Relaxed structures: Ge3N4

In Ge3N4, one Ge atom in 18 was replaced by Be or Ir. All runs used one cell of 42 atoms, in which the atoms and the lattice relaxed.

Ge3N4 (P63/m), relaxed in HSE12s:
{"group": "P6_3/m", "cell": {"a": 8.0, "c": 3.066}, "sites": [["Ge", "6h", 0.172, 0.7657, 0.75], ["N", "2d", "1/3", "2/3", 0.75], ["N", "6h", 0.0286, 0.6979, 0.25]]}

Be substituting for Ge in Ge3N4 (P63/m), 1 in 18, spin-polarized, relaxed in r2SCAN:
42
Lattice="8.0303 0.0067 0 -4.0093 6.9677 0 0 0 9.1777" pbc="T T T"
N 5.469 0.185 0.765
N 1.395 2.146 0.765
Be -0.237 2.767 0.765
N -0.021 4.559 0.765
N 5.079 4.704 0.765
Ge 1.688 5.324 0.765
Ge -1.456 5.758 0.765
N -1.061 2.334 2.222
Ge 5.543 1.227 2.277
Ge 2.287 1.637 2.256
N 4.024 2.313 2.291
Ge 4.265 4.136 2.292
N 2.567 4.85 2.296
N -1.474 6.769 2.287
N 5.505 0.212 3.821
N 1.453 2.114 3.819
Ge -0.256 2.815 3.765
N -0.001 4.654 3.75
N 5.105 4.679 3.824
Ge 1.695 5.353 3.819
Ge -1.45 5.777 3.816
Ge 5.505 1.213 5.354
Ge 2.31 1.631 5.354
N -1.084 2.346 5.354
N 4.024 2.324 5.354
Ge 4.259 4.15 5.354
N 2.556 4.848 5.354
N -1.458 6.768 5.354
N 5.505 0.212 6.886
N 1.453 2.114 6.888
Ge -0.256 2.815 6.942
N 5.105 4.679 6.883
Ge 1.695 5.353 6.888
Ge -1.45 5.777 6.891
N -0.001 4.654 6.957
Ge 5.543 1.227 8.43
N 4.024 2.313 8.417
Ge 4.265 4.136 8.416
N 2.567 4.85 8.412
N -1.474 6.769 8.42
Ge 2.287 1.637 8.451
N -1.061 2.334 8.486

Be substituting for Ge in Ge3N4 (P63/m), 1 in 18, spin-polarized, relaxed in PBEsol:
42
Lattice="8.0391 0.0053 0 -4.015 6.9724 0 0 0 9.1938" pbc="T T T"
N 5.466 0.166 0.766
N 1.384 2.166 0.766
Be -0.243 2.797 0.766
N -0.028 4.545 0.766
N 5.093 4.716 0.766
Ge 1.666 5.294 0.766
Ge -1.427 5.755 0.766
N -1.073 2.338 2.217
Ge 5.537 1.216 2.278
Ge 2.286 1.652 2.256
N 4.029 2.312 2.296
Ge 4.283 4.136 2.293
N 2.573 4.836 2.298
N -1.469 6.785 2.288
N 5.511 0.2 3.826
N 1.444 2.126 3.823
Ge -0.273 2.82 3.771
N -0.001 4.658 3.782
N 5.126 4.681 3.829
Ge 1.707 5.342 3.825
Ge -1.445 5.797 3.822
Ge 5.498 1.202 5.363
Ge 2.306 1.65 5.363
N -1.101 2.347 5.363
N 4.027 2.323 5.363
Ge 4.283 4.146 5.363
N 2.57 4.837 5.363
N -1.458 6.789 5.363
N 5.511 0.2 6.9
N 1.444 2.126 6.903
N -0.001 4.658 6.944
N 5.126 4.681 6.897
Ge 1.707 5.342 6.901
Ge -1.445 5.797 6.904
Ge -0.273 2.82 6.955
Ge 5.537 1.216 8.448
N 4.029 2.312 8.43
Ge 4.283 4.136 8.433
N 2.573 4.836 8.428
N -1.469 6.785 8.438
Ge 2.286 1.652 8.47
N -1.073 2.338 8.509

Be substituting for Ge in Ge3N4 (P63/m), 1 in 18, spin-polarized, relaxed in HSE06:
42
Lattice="8.0096 0.0087 0 -3.9973 6.9668 0 0 0 9.1793" pbc="T T T"
N 5.463 0.19 0.765
N 1.396 2.141 0.765
Be -0.249 2.776 0.765
N -0.018 4.57 0.765
N 5.064 4.7 0.765
Ge 1.7 5.338 0.765
Ge -1.467 5.766 0.765
N -1.05 2.332 2.222
Ge 5.53 1.23 2.279
Ge 2.29 1.635 2.269
N 4.015 2.312 2.294
Ge 4.255 4.129 2.294
N 2.559 4.847 2.296
N -1.478 6.767 2.289
N -0.001 4.657 3.743
N 5.501 0.216 3.821
N 1.449 2.111 3.822
Ge -0.253 2.822 3.768
N 5.09 4.677 3.825
Ge 1.69 5.356 3.82
Ge -1.449 5.774 3.819
Ge 5.493 1.215 5.355
Ge 2.308 1.63 5.355
N -1.078 2.349 5.355
N 4.015 2.322 5.355
Ge 4.247 4.143 5.355
N 2.549 4.85 5.355
N -1.459 6.766 5.355
N 5.501 0.216 6.888
N 1.449 2.111 6.887
Ge -0.253 2.822 6.941
N 5.09 4.677 6.884
Ge 1.69 5.356 6.889
Ge -1.449 5.774 6.89
N -0.001 4.657 6.966
Ge 5.53 1.23 8.431
Ge 2.29 1.635 8.44
N 4.015 2.312 8.415
Ge 4.255 4.129 8.416
N 2.559 4.847 8.413
N -1.478 6.767 8.42
N -1.05 2.332 8.487

Be substituting for Ge in Ge3N4 (P63/m), 1 in 18, spin-polarized, relaxed in HSE12s:
42
Lattice="7.9771 0.0106 0 -3.9794 6.9357 0 0 0 9.143" pbc="T T T"
N 5.441 0.193 0.762
N 1.396 2.128 0.762
Be -0.253 2.759 0.762
N -0.015 4.556 0.762
N 5.04 4.682 0.762
Ge 1.699 5.32 0.762
Ge -1.467 5.742 0.762
N -1.044 2.319 2.217
Ge 5.511 1.226 2.27
Ge 2.284 1.625 2.265
N 4 2.303 2.281
Ge 4.236 4.114 2.285
N 2.548 4.827 2.288
N -1.472 6.735 2.281
N 0 4.637 3.732
N 5.477 0.217 3.806
N 1.447 2.103 3.808
Ge -0.249 2.811 3.753
N 5.068 4.659 3.811
Ge 1.681 5.334 3.806
Ge -1.442 5.745 3.805
Ge 5.474 1.213 5.333
Ge 2.301 1.623 5.333
N -1.069 2.335 5.333
N 4.001 2.313 5.333
Ge 4.228 4.128 5.333
N 2.539 4.833 5.333
N -1.454 6.735 5.333
N 5.477 0.217 6.861
N 1.447 2.103 6.859
Ge -0.249 2.811 6.914
N 0 4.637 6.935
N 5.068 4.659 6.856
Ge 1.681 5.334 6.861
Ge -1.442 5.745 6.861
Ge 5.511 1.226 8.397
Ge 2.284 1.625 8.402
N 4 2.303 8.385
Ge 4.236 4.114 8.382
N 2.548 4.827 8.379
N -1.472 6.735 8.386
N -1.044 2.319 8.45

Ir substituting for Ge in Ge3N4 (P63/m), 1 in 18, spin-polarized, relaxed in r2SCAN:
42
Lattice="7.959 0.0819 0 -3.9081 7.0042 0 0 0 9.2543" pbc="T T T"
N 5.432 0.265 0.771
N 1.405 2.383 0.771
Ir -0.477 3.162 0.771
N 5.412 4.504 0.771
N 0.1 4.926 0.771
Ge 1.857 5.474 0.771
Ge -1.411 5.977 0.771
Ge 5.408 1.212 2.337
Ge 2.236 1.763 2.294
N 3.981 2.359 2.303
Ge 4.346 4.139 2.322
N 2.714 4.999 2.308
N -1.567 6.898 2.329
N -1.018 2.098 2.381
N 0.031 4.685 3.808
N 5.362 0.184 3.869
N 1.494 2.263 3.882
Ge -0.246 2.843 3.86
N 5.178 4.687 3.861
Ge 1.747 5.366 3.851
Ge -1.402 5.843 3.852
Ge 5.448 1.201 5.398
Ge 2.335 1.692 5.398
N -1.055 2.259 5.398
N 4.037 2.356 5.398
Ge 4.309 4.163 5.398
N 2.634 4.931 5.398
N -1.483 6.839 5.398
N 5.362 0.184 6.928
N 1.494 2.263 6.915
Ge -0.246 2.843 6.937
N 5.178 4.687 6.936
Ge 1.747 5.366 6.946
Ge -1.402 5.843 6.945
N 0.031 4.685 6.989
N -1.018 2.098 8.416
Ge 5.408 1.212 8.46
Ge 2.236 1.763 8.503
N 3.981 2.359 8.493
Ge 4.346 4.139 8.475
N 2.714 4.999 8.489
N -1.567 6.898 8.467

Ir substituting for Ge in Ge3N4 (P63/m), 1 in 18, spin-polarized, relaxed in PBEsol:
42
Lattice="7.9509 0.0799 0 -3.906 7.0194 0 0 0 9.2619" pbc="T T T"
N 5.401 0.242 0.772
N 1.375 2.427 0.772
Ir -0.509 3.181 0.772
N 5.459 4.477 0.772
N 0.096 4.925 0.772
Ge 1.865 5.464 0.772
Ge -1.399 6.008 0.772
Ge 5.391 1.199 2.337
Ge 2.212 1.784 2.291
N 3.969 2.357 2.301
Ge 4.365 4.131 2.322
N 2.74 5.016 2.309
N -1.591 6.927 2.331
N -1.019 2.092 2.366
N 0.033 4.7 3.807
N 5.338 0.167 3.871
N 1.486 2.303 3.885
Ge -0.271 2.86 3.858
N 5.206 4.672 3.864
Ge 1.76 5.362 3.853
Ge -1.393 5.872 3.854
Ge 5.434 1.185 5.403
Ge 2.319 1.711 5.403
N -1.063 2.254 5.403
N 4.03 2.354 5.403
Ge 4.328 4.159 5.403
N 2.656 4.946 5.403
N -1.503 6.868 5.403
N 5.338 0.167 6.934
N 1.486 2.303 6.921
Ge -0.271 2.86 6.948
N 5.206 4.672 6.942
N 0.033 4.7 6.999
Ge 1.76 5.362 6.952
Ge -1.393 5.872 6.952
N -1.019 2.092 8.44
Ge 5.391 1.199 8.468
Ge 2.212 1.784 8.515
N 3.969 2.357 8.505
Ge 4.365 4.131 8.483
N 2.74 5.016 8.496
N -1.591 6.927 8.474

Ir substituting for Ge in Ge3N4 (P63/m), 1 in 18, spin-polarized, relaxed in HSE06:
42
Lattice="7.9428 0.0839 0 -3.8983 6.9963 0 0 0 9.2475" pbc="T T T"
N 5.433 0.265 0.771
N 1.383 2.361 0.771
Ir -0.487 3.165 0.771
N 5.408 4.495 0.771
N 0.103 4.917 0.771
Ge 1.856 5.465 0.771
Ge -1.404 5.967 0.771
Ge 5.399 1.213 2.334
Ge 2.226 1.758 2.289
N 3.971 2.353 2.3
Ge 4.342 4.129 2.32
N 2.71 4.988 2.305
N -1.557 6.887 2.326
N -1.032 2.126 2.379
N 0.036 4.684 3.806
Ge 1.749 5.363 3.847
Ge -1.398 5.837 3.848
N 5.37 0.189 3.865
N 1.485 2.248 3.878
Ge -0.246 2.848 3.858
N 5.165 4.688 3.858
Ge 5.441 1.203 5.394
Ge 2.329 1.688 5.394
N -1.057 2.27 5.394
N 4.028 2.354 5.394
Ge 4.303 4.159 5.394
N 2.628 4.922 5.394
N -1.471 6.83 5.394
N 5.37 0.189 6.924
N 1.485 2.248 6.911
Ge -0.246 2.848 6.931
N 5.165 4.688 6.931
Ge 1.749 5.363 6.942
Ge -1.398 5.837 6.94
N 0.036 4.684 6.982
N -1.032 2.126 8.409
Ge 5.399 1.213 8.455
Ge 2.226 1.758 8.5
N 3.971 2.353 8.489
Ge 4.342 4.129 8.469
N 2.71 4.988 8.484
N -1.557 6.887 8.463

Ir substituting for Ge in Ge3N4 (P63/m), 1 in 18, spin-polarized, relaxed in HSE12s:
42
Lattice="7.9112 0.084 0 -3.8824 6.9654 0 0 0 9.211" pbc="T T T"
N 5.421 0.268 0.768
N 1.378 2.337 0.768
Ir -0.482 3.149 0.768
N 5.376 4.484 0.768
N 0.104 4.9 0.768
Ge 1.847 5.444 0.768
Ge -1.398 5.937 0.768
Ge 5.379 1.21 2.325
Ge 2.221 1.747 2.281
N 3.955 2.343 2.291
Ge 4.322 4.113 2.311
N 2.694 4.962 2.296
N -1.542 6.854 2.316
N -1.035 2.128 2.374
N 5.356 0.191 3.85
Ge -0.241 2.835 3.845
N 0.036 4.663 3.793
N 5.138 4.673 3.843
Ge 1.74 5.341 3.832
Ge -1.392 5.809 3.833
N 1.478 2.228 3.862
Ge 5.421 1.201 5.373
Ge 2.322 1.678 5.373
N -1.053 2.264 5.373
N 4.013 2.344 5.373
Ge 4.283 4.143 5.373
N 2.612 4.897 5.373
N -1.457 6.798 5.373
N 5.356 0.191 6.897
N 1.478 2.228 6.884
Ge -0.241 2.835 6.901
N 5.138 4.673 6.903
Ge 1.74 5.341 6.914
Ge -1.392 5.809 6.913
N 0.036 4.663 6.954
Ge 5.379 1.21 8.421
N -1.035 2.128 8.372
Ge 4.322 4.113 8.435
N -1.542 6.854 8.43
Ge 2.221 1.747 8.465
N 3.955 2.343 8.455
N 2.694 4.962 8.451
